Crystal record: Nb2NiGe2 (C2/m)

The starting structure is a calculated one from the Open Quantum Materials Database.

How was it computed?
We optimised the atoms and lattice with plane-wave r2SCAN in our DFT code, keeping the symmetry. We then ran the hybrid HSE06 (our DFT code) on the result. For comparison we relaxed it with PBEsol (our DFT code) and the machine-learned potential PET-OMat-S.

Computing times, on virtual CPUs of a shared AMD EPYC server
Method | k-points | One run
r2SCAN (our DFT code) | 10×10×4 | 2 min on 1 CPU
r2SCAN (VASP) | 10×10×4 | not given
PBEsol (our DFT code) | 10×10×4 | 94 s on 1 CPU
r2SCAN+rVV10 (our DFT code) | 10×10×4 | 71 s on 1 CPU
HSE06 (our DFT code) | 10×10×4 | 88 s on 12 CPUs
HSE12s (our DFT code) | 10×10×4 | 87 s on 12 CPUs
PET-OMat-S | n/a | under 1 s on 1 CPU
One run is the wall time to compute the 10-atom cell from scratch, at fixed geometry with those k-points, plus any analysis of its bands, orbitals and charges, which differs between methods.

The properties listed below are for a state with no moment on Ni. HSE06 tends to make a metal's bands too wide and its moments too large, so a GGA is often nearer to measurement. The density of states is a broadened average over interpolated bands, and can be 20% or more from the value at the Fermi level itself.

Where are the atoms?
The crystal is monoclinic (C2/m). Its primitive cell in extended XYZ format, in Å:
10
Lattice="4.8667 -1.8854 -0.0064 4.8667 1.8854 -0.0064 -4.3508 0 8.2478" pbc="T T T"
Ni 2.173 0 1.305
Ni 3.21 0 6.93
Ge -0.675 0 7.723
Ge 6.058 0 0.512
Ge 1.886 0 5.062
Ge 3.496 0 3.173
Nb -0.614 0 1.459
Nb 5.996 0 6.776
Nb -0.761 0 5.001
Nb 6.144 0 3.234

What does the calculation predict?
Property | Method and value
Formation energy (eV/atom) | r2SCAN gives −0.468, PBEsol gives −0.509, PET-OMat-S gives −0.415
Volume per atom (Å³) | r2SCAN gives 15.13, PBEsol gives 14.89, PET-OMat-S gives 15.47
Bulk modulus (GPa) | PBEsol gives 196, PET-OMat-S gives 174
Density of states at E_F (states/eV per atom) | r2SCAN gives 0.27, HSE06 gives 0.18, PBEsol gives 0.31
Shear modulus (GPa) | PBEsol gives 86, PET-OMat-S gives 75
Debye temperature from elasticity (K) | PBEsol gives 427, PET-OMat-S gives 399

It has no band gap in r2SCAN, and the states at the Fermi level are mainly Nb d. It has none in HSE06 or HSE12s either.

What is known of its stability?
At 0 K, PBEsol finds no imaginary vibration at the zone centre.